SnGeP4Te8 (C2/m)

SnGeP4Te8 was modelled from GeAs2Te4 (R-3m) by replacing 50% of the Ge by Sn in an ordered pattern, then replacing As by P.

Method
The geometry is from r2SCAN+rVV10 (VASP, 500 eV cutoff) under symmetry constraints. Single-point runs followed with the hybrid HSE06 (VASP). Values from rev-vdW-DF2 (VASP) follow a separate relaxation.

Computing times, on virtual CPUs of a shared AMD EPYC server
Method | k-points | One run
r2SCAN+rVV10 (VASP) | 6×3×6 | 5 min on 16 CPUs
rev-vdW-DF2 (VASP) | 6×3×6 | 4.9 min on 12 CPUs
TM (VASP) | 6×3×6 | 7.3 min on 4 CPUs
HSE06 (VASP) | 3×2×3 | 5.4 min on 16 CPUs
One run is the wall time to compute the 14-atom cell from scratch, at fixed geometry with those k-points, plus any analysis of its bands, orbitals and charges, which differs between methods.

Spin-orbit coupling is left out of the properties listed below, though the crystal holds Te. The formation energy's elemental references include orthorhombic P.

Properties
Property | Method and value
Band gap (eV) | r2SCAN+rVV10 gives 0.10, HSE06 gives 0.31, rev-vdW-DF2 gives 0.00
Formation energy (eV/atom) | r2SCAN+rVV10 gives 0.122, rev-vdW-DF2 gives 0.071
Volume per atom (Å³) | r2SCAN+rVV10 gives 26.88, rev-vdW-DF2 gives 26.73

Stability
In r2SCAN+rVV10 it is unstable against its elements.

Structure
The crystal is monoclinic (C2/m). Its primitive cell in POSCAR format:
SnGeP4Te8
1.0
2.0143 -3.4888 0
6.0721 3.5058 -0.0133
-2.0396 1.1483 13.3231
Sn Ge P Te
1 1 4 8
Direct
0 0 0
0.5 0.5 0
0.1356 0.7088 0.2711
0.6383 0.2189 0.2766
0.8644 0.2912 0.7289
0.3617 0.7811 0.7234
0.1919 0.0687 0.3838
0.6918 0.5623 0.3835
0.8081 0.9313 0.6162
0.3082 0.4377 0.6165
0.4283 0.1514 0.8565
0.9298 0.6331 0.8597
0.5717 0.8486 0.1435
0.0702 0.3669 0.1403

Sn has 6 Te at 3.04 Å; Ge has 6 Te at 2.96 to 2.97 Å.